Computed properties of ScIn2AlGaN5 (Cm)

This crystal was built from ScIn2Ga2N5 (Cm; itself made from GaN by substitution) by replacing 50% of the Ga by Al in an ordered pattern.

Structure relaxed by HSE06 in our DFT code. Relaxed separately: r2SCAN (our DFT code) and r2SCAN+SOC (our DFT code).

Computing times, on virtual CPUs of a shared AMD EPYC server
Method | k-points | One run
HSE06 (our DFT code) | 5×5×5 | 84 s on 2 CPUs
r2SCAN (our DFT code) | 7×7×7 | 2.6 min on 1 CPU
MS1 (VASP) | 7×7×7 | not given
r2SCAN+SOC (our DFT code) | 7×7×7 | 1.9 min on 2 CPUs
DSH (our DFT code) | 4×4×4 | 1.7 min on 1 CPU
RPA@r2SCAN (VASP) | n/a | not given
One run is the wall time to compute the 10-atom cell from scratch, at fixed geometry with those k-points, plus any analysis of its bands, orbitals and charges, which differs between methods. One run of DSH (our DFT code) leaves out the run for its permittivity. Semilocal runs correct the energies, forces and stresses of HSE06 (our DFT code) for a coarse k-mesh, and a single run's time leaves them out. The RPA's time for a cell covers about twenty starts of its program, on the primitive cell and several k-meshes, which count as one run.

The HSE06 k-mesh is coarse, which can put its gap about 0.05 eV off.

Property | Method and value
Band gap (eV) | HSE06 gives 2.46, r2SCAN gives 1.73, r2SCAN+SOC gives 1.73
Formation energy (eV/atom) | HSE06 gives −0.674, r2SCAN gives −0.806, r2SCAN+SOC gives −0.806
Volume per atom (Å³) | HSE06 gives 13.25, r2SCAN gives 13.31, r2SCAN+SOC gives 13.31
Bulk modulus (GPa) | HSE06 gives 165, r2SCAN gives 162
Harmonic-mean electron mass (m_e) | HSE06 gives 0.250, r2SCAN gives 0.243, r2SCAN+SOC gives 0.243
Shear modulus (GPa) | HSE06 gives 71, r2SCAN gives 67

In HSE06 the gap is direct.

At 0 K, PBEsol in our DFT code finds no imaginary vibration at the zone centre. The RPA's numerical error is about 5 meV per atom in a crystal with a clear gap and 15 in one without, or at times three times that, so it doesn't resolve smaller differences. In RPA@r2SCAN (VASP), at the HSE06 geometry, this crystal's formation energy from the elements is −0.742 eV/atom, and its energy of mixing from ScIn2Ga2N5 and ScIn2Al2N5 in the Cm structure is 1.0 meV/atom.

The crystal is monoclinic (Cm). Its primitive cell in POSCAR format:
ScIn2AlGaN5
1.0
0 -3.338 0
-5.5084 1.669 0.0019
-1.4997 1.669 -7.206
N Sc Al Ga In
5 1 1 1 2
Direct
0.4018 0.9535 0.85
0.6018 0.57 0.6336
0.7734 0.1266 0.4203
0.0037 0.7301 0.2773
0.2198 0.3752 0.0644
0.1998 0.6031 0.7964
0.5937 0.7879 0.3994
0.8046 0.4042 0.205
0.0107 0.0016 0.0199
0.3906 0.1977 0.5836

Sc has 4 N at 2.05 to 2.11 Å; Al has 4 N at 1.89 to 1.95 Å; In has 4 N at 2.13 to 2.16 Å.